Relaxed structures: La6Rh11PtGa3As9

A second Pt atom was put on Rh sites at different distances from the first, in Pt-doped La2Rh4GaAs3. All runs used one cell of 30 atoms, in which the atoms and the lattice relaxed.

La6Rh11PtGa3As9 (C222), relaxed in r2SCAN:
{"group": "C222", "cell": {"a": 6.063, "b": 18.051, "c": 10.184}, "sites": [["As", "2d", 0, 0, 0.5], ["As", "4h", 0, 0.3331, 0.5], ["As", "4k", 0.25, 0.25, 0.134], ["As", "8l", 0.2441, 0.0845, 0.8632], ["Ga", "2c", 0, 0.5, 0.5], ["Ga", "4h", 0, 0.1671, 0.5], ["La", "4k", 0.25, 0.25, 0.747], ["La", "8l", 0.248, 0.4168, 0.2535], ["Pt", "2b", 0, 0.5, 0], ["Rh", "2a", 0, 0, 0], ["Rh", "4g", 0, 0.1662, 0], ["Rh", "4g", 0, 0.3326, 0], ["Rh", "4k", 0.25, 0.25, 0.3739], ["Rh", "8l", 0.2495, 0.0837, 0.6243]]}

La6Rh11PtGa3As9 (C222), relaxed in PBEsol:
{"group": "C222", "cell": {"a": 5.979, "b": 17.853, "c": 10.175}, "sites": [["As", "2d", 0, 0, 0.5], ["As", "4h", 0, 0.3331, 0.5], ["As", "4k", 0.25, 0.25, 0.1343], ["As", "8l", 0.2435, 0.0848, 0.8628], ["Ga", "2c", 0, 0.5, 0.5], ["Ga", "4h", 0, 0.1671, 0.5], ["La", "4k", 0.25, 0.25, 0.7474], ["La", "8l", 0.2478, 0.4167, 0.2531], ["Pt", "2b", 0, 0.5, 0], ["Rh", "2a", 0, 0, 0], ["Rh", "4g", 0, 0.1667, 0], ["Rh", "4g", 0, 0.3334, 0], ["Rh", "4k", 0.25, 0.25, 0.3721], ["Rh", "8l", 0.2494, 0.0836, 0.626]]}

La6Rh11PtGa3As9 (C222), relaxed in r2SCAN+D3(BJ)-ATM:
{"group": "C222", "cell": {"a": 6.037, "b": 17.975, "c": 10.17}, "sites": [["As", "2d", 0, 0, 0.5], ["As", "4h", 0, 0.3331, 0.5], ["As", "4k", 0.25, 0.25, 0.1342], ["As", "8l", 0.2441, 0.0845, 0.863], ["Ga", "2c", 0, 0.5, 0.5], ["Ga", "4h", 0, 0.1671, 0.5], ["La", "4k", 0.25, 0.25, 0.747], ["La", "8l", 0.248, 0.4167, 0.2535], ["Pt", "2b", 0, 0.5, 0], ["Rh", "2a", 0, 0, 0], ["Rh", "4g", 0, 0.1662, 0], ["Rh", "4g", 0, 0.3326, 0], ["Rh", "4k", 0.25, 0.25, 0.3735], ["Rh", "8l", 0.2495, 0.0836, 0.6247]]}

La6Rh10Pt2Ga3As9 (C2), close pair, relaxed in r2SCAN:
{"group": "C2", "cell": {"a": 6.007, "b": 18.529, "c": 10.087, "beta": 90.27}, "sites": [["As", "2b", 0, 0.0034, 0.5], ["As", "2b", 0, 0.3328, 0.5], ["As", "2b", 0, 0.6639, 0.5], ["As", "4c", 0.238, 0.5831, 0.126], ["As", "4c", 0.2418, 0.9137, 0.1418], ["As", "4c", 0.2418, 0.2528, 0.1395], ["Ga", "2b", 0, 0.1629, 0.5], ["Ga", "2b", 0, 0.5049, 0.5], ["Ga", "2b", 0, 0.8322, 0.5], ["La", "4c", 0.2471, 0.7489, 0.2547], ["La", "4c", 0.2476, 0.4178, 0.2568], ["La", "4c", 0.2479, 0.0833, 0.2445], ["Pt", "2a", 0, 0.4844, 0], ["Pt", "2a", 0, 0.6819, 0], ["Rh", "2a", 0, 0.0017, 0], ["Rh", "2a", 0, 0.1641, 0], ["Rh", "2a", 0, 0.329, 0], ["Rh", "2a", 0, 0.8394, 0], ["Rh", "4c", 0.2478, 0.2485, 0.38], ["Rh", "4c", 0.2496, 0.5837, 0.3687], ["Rh", "4c", 0.25, 0.9179, 0.3828]]}

La6Rh10Pt2Ga3As9 (C2), close pair, relaxed in PBEsol:
{"group": "C2", "cell": {"a": 5.93, "b": 18.377, "c": 10.046, "beta": 90.26}, "sites": [["As", "2b", 0, 0.0033, 0.5], ["As", "2b", 0, 0.3327, 0.5], ["As", "2b", 0, 0.6638, 0.5], ["As", "4c", 0.2379, 0.5831, 0.1256], ["As", "4c", 0.2423, 0.9133, 0.1419], ["As", "4c", 0.2426, 0.2532, 0.1397], ["Ga", "2b", 0, 0.163, 0.5], ["Ga", "2b", 0, 0.5049, 0.5], ["Ga", "2b", 0, 0.8324, 0.5], ["La", "4c", 0.2473, 0.0833, 0.245], ["La", "4c", 0.2473, 0.7489, 0.2549], ["La", "4c", 0.2477, 0.4178, 0.257], ["Pt", "2a", 0, 0.4856, 0], ["Pt", "2a", 0, 0.6805, 0], ["Rh", "2a", 0, 0.0007, 0], ["Rh", "2a", 0, 0.1654, 0], ["Rh", "2a", 0, 0.3296, 0], ["Rh", "2a", 0, 0.8386, 0], ["Rh", "4c", 0.2481, 0.2484, 0.379], ["Rh", "4c", 0.2495, 0.418, 0.6183], ["Rh", "4c", 0.2498, 0.5836, 0.367]]}

La6Rh10Pt2Ga3As9 (C2), middle pair, relaxed in r2SCAN:
{"group": "C2", "cell": {"a": 5.935, "b": 19.05, "c": 9.968, "beta": 90.57}, "sites": [["As", "2b", 0, 0.0022, 0.5], ["As", "2b", 0, 0.3304, 0.5], ["As", "2b", 0, 0.6669, 0.5], ["As", "4c", 0.2261, 0.5831, 0.1311], ["As", "4c", 0.2326, 0.2538, 0.1263], ["As", "4c", 0.245, 0.9142, 0.142], ["Ga", "2b", 0, 0.1676, 0.5], ["Ga", "2b", 0, 0.5028, 0.5], ["Ga", "2b", 0, 0.8296, 0.5], ["La", "4c", 0.2431, 0.0839, 0.2502], ["La", "4c", 0.2439, 0.7483, 0.2487], ["La", "4c", 0.248, 0.4169, 0.2573], ["Pt", "2a", 0, 0.1508, 0], ["Pt", "2a", 0, 0.4928, 0], ["Rh", "2a", 0, 0.3424, 0], ["Rh", "2a", 0, 0.6837, 0], ["Rh", "2a", 0, 0.8381, 0], ["Rh", "2a", 0, 0.9928, 0], ["Rh", "4c", 0.2479, 0.2491, 0.3736], ["Rh", "4c", 0.2486, 0.9164, 0.3854], ["Rh", "4c", 0.2493, 0.5843, 0.3768]]}

La6Rh10Pt2Ga3As9 (C2), middle pair, relaxed in PBEsol:
{"group": "C2", "cell": {"a": 5.933, "b": 18.361, "c": 10.049, "beta": 90.32}, "sites": [["As", "2b", 0, 0.3301, 0.5], ["As", "2b", 0, 0.67, 0.5], ["As", "2b", 0, 0.9995, 0.5], ["As", "4c", 0.2345, 0.252, 0.1236], ["As", "4c", 0.2429, 0.9163, 0.1406], ["As", "4c", 0.248, 0.5813, 0.1432], ["Ga", "2b", 0, 0.1717, 0.5], ["Ga", "2b", 0, 0.4993, 0.5], ["Ga", "2b", 0, 0.8291, 0.5], ["La", "4c", 0.2458, 0.7495, 0.2454], ["La", "4c", 0.2464, 0.4157, 0.2555], ["La", "4c", 0.2494, 0.0845, 0.2562], ["Pt", "2a", 0, 0.1528, 0], ["Pt", "2a", 0, 0.505, 0], ["Rh", "2a", 0, 0.3464, 0], ["Rh", "2a", 0, 0.6698, 0], ["Rh", "2a", 0, 0.8339, 0], ["Rh", "2a", 0, 0.9939, 0], ["Rh", "4c", 0.2476, 0.915, 0.3796], ["Rh", "4c", 0.2491, 0.0848, 0.6178], ["Rh", "4c", 0.2495, 0.2501, 0.3658]]}

La6Rh10Pt2Ga3As9 (P2), far pair, relaxed in r2SCAN:
{"group": "P2", "cell": {"a": 6.055, "b": 10.208, "c": 9.549, "beta": 108.43}, "sites": [["As", "1a", 0, 0.5001, 0], ["As", "1b", 0, 0.1348, 0.5], ["As", "1d", 0.5, 0.8736, 0.5], ["As", "2e", 0.1606, 0.8623, 0.8308], ["As", "2e", 0.3299, 0.1367, 0.1686], ["As", "2e", 0.3322, 0.4973, 0.6682], ["Ga", "1c", 0.5, 0.4988, 0], ["Ga", "2e", 0.1652, 0.4994, 0.3328], ["La", "1b", 0, 0.7479, 0.5], ["La", "1d", 0.5, 0.2514, 0.5], ["La", "2e", 0.1679, 0.252, 0.8345], ["La", "2e", 0.3334, 0.7471, 0.1655], ["Pt", "1c", 0.5, 0.9995, 0], ["Pt", "1d", 0.5, 0.6304, 0.5], ["Rh", "1a", 0, 0.9991, 0], ["Rh", "1b", 0, 0.3746, 0.5], ["Rh", "2e", 0.1637, 0.0011, 0.3299], ["Rh", "2e", 0.1681, 0.6236, 0.833], ["Rh", "2e", 0.3305, 0.0003, 0.6643], ["Rh", "2e", 0.3325, 0.3753, 0.1672]]}

La6Rh10Pt2Ga3As9 (P2), far pair, relaxed in PBEsol:
{"group": "P2", "cell": {"a": 5.977, "b": 10.209, "c": 9.424, "beta": 108.43}, "sites": [["As", "1a", 0, 0.5, 0], ["As", "1b", 0, 0.135, 0.5], ["As", "1d", 0.5, 0.8729, 0.5], ["As", "2e", 0.159, 0.8618, 0.8303], ["As", "2e", 0.3289, 0.1373, 0.1691], ["As", "2e", 0.3318, 0.4971, 0.6683], ["Ga", "1c", 0.5, 0.499, 0], ["Ga", "2e", 0.1652, 0.4993, 0.333], ["La", "1b", 0, 0.7489, 0.5], ["La", "1d", 0.5, 0.2507, 0.5], ["La", "2e", 0.1683, 0.2516, 0.8345], ["La", "2e", 0.3339, 0.7477, 0.1654], ["Pt", "1c", 0.5, 0.9994, 0], ["Pt", "1d", 0.5, 0.6323, 0.5], ["Rh", "1a", 0, 0.9993, 0], ["Rh", "1b", 0, 0.3722, 0.5], ["Rh", "2e", 0.1646, 0.001, 0.332], ["Rh", "2e", 0.1677, 0.6256, 0.8332], ["Rh", "2e", 0.3322, 0.3733, 0.167], ["Rh", "2e", 0.3322, 0.0004, 0.6674]]}

La6Rh10Pt2Ga3As9 (P2), far pair, relaxed in r2SCAN+D3(BJ)-ATM:
{"group": "P2", "cell": {"a": 6.025, "b": 10.193, "c": 9.511, "beta": 108.41}, "sites": [["As", "1a", 0, 0.5001, 0], ["As", "1b", 0, 0.135, 0.5], ["As", "1d", 0.5, 0.8732, 0.5], ["As", "2e", 0.1608, 0.8621, 0.8306], ["As", "2e", 0.3303, 0.1369, 0.1687], ["As", "2e", 0.3322, 0.4972, 0.6682], ["Ga", "1c", 0.5, 0.4988, 0], ["Ga", "2e", 0.1651, 0.4994, 0.3329], ["La", "1b", 0, 0.7481, 0.5], ["La", "1d", 0.5, 0.2513, 0.5], ["La", "2e", 0.1678, 0.2521, 0.8344], ["La", "2e", 0.3333, 0.7471, 0.1655], ["Pt", "1c", 0.5, 0.9995, 0], ["Pt", "1d", 0.5, 0.6308, 0.5], ["Rh", "1a", 0, 0.9991, 0], ["Rh", "1b", 0, 0.3742, 0.5], ["Rh", "2e", 0.1636, 0.0011, 0.3297], ["Rh", "2e", 0.1681, 0.624, 0.833], ["Rh", "2e", 0.3305, 0.0003, 0.6643], ["Rh", "2e", 0.3324, 0.3749, 0.1671]]}
